Computed properties of Rh2Co5RuNi4 (Cm)

This crystal was modelled from IrCo3Ni2 (Amm2; itself made from Co by substitution) by replacing Ir by Rh, then replacing 16.7% of the Co by Ru in an ordered pattern.

Method
The geometry is from r2SCAN (500 eV cutoff) under symmetry constraints. Single-point runs followed with the hybrid HSE06. Values from PBEsol follow a separate relaxation.

Computing times, on virtual CPUs of a shared AMD EPYC server
Method | k-points | One run
r2SCAN | 8×8×5 | 5 min on 2 CPUs
PBEsol | 8×8×5 | 2.7 min on 2 CPUs
r2SCAN+rVV10 | 8×8×5 | 2.7 min on 2 CPUs
HSE06 | 8×8×5 | 4.3 min on 16 CPUs
HSEsol | 8×8×5 | 3.8 min on 16 CPUs
One run is the wall time to compute the 12-atom cell from scratch, at fixed geometry with those k-points, plus any analysis of its bands, orbitals and charges, which differs between methods.

r2SCAN tends to overstate a metal's moments. HSE06 tends to make a metal's bands too wide and its moments too large, so a GGA is often nearer to measurement. The density of states is a broadened average over interpolated bands, and can be 20% or more from the value at the Fermi level itself. The spins were started parallel, and another order may lie lower.

Properties
Property | Method and value
Formation energy (eV/atom) | r2SCAN gives 0.032, PBEsol gives 0.067
Spin moment per atom (μB) | r2SCAN gives 1.29, HSE06 gives 1.42, PBEsol gives 1.03
Volume per atom (Å³) | r2SCAN gives 11.60, PBEsol gives 11.29
Density of states within 0.4 eV of E_F (states/eV per atom) | r2SCAN gives 0.90, HSE06 gives 0.38, PBEsol gives 1.27

It has no band gap in r2SCAN, and the states at the Fermi level are mainly Co d and Ni d. It has none in HSE06 or HSEsol either.

Stability
At 0 K, the machine-learned potential SevenNet-0 finds no imaginary vibration in a supercell of 48 atoms. In r2SCAN it is unstable against its elements.

Structure
The crystal is monoclinic (Cm). Its primitive cell in extended XYZ format, in Å:
12
Lattice="4.1214 2.589 0 -4.1214 2.589 0 0 -1.2944 6.5215" pbc="T T T"
Ru -2.061 1.294 5.128
Co 2.061 1.294 5.139
Co -2.061 2.586 2.836
Co 2.061 2.593 2.843
Co -2.061 1.277 0.787
Co 2.061 1.31 0.787
Ni 0.001 -0.001 5.836
Ni -0.001 2.588 5.836
Ni 0.008 0 1.377
Ni -0.008 2.589 1.377
Rh -0.036 3.885 3.591
Rh 0.036 1.296 3.591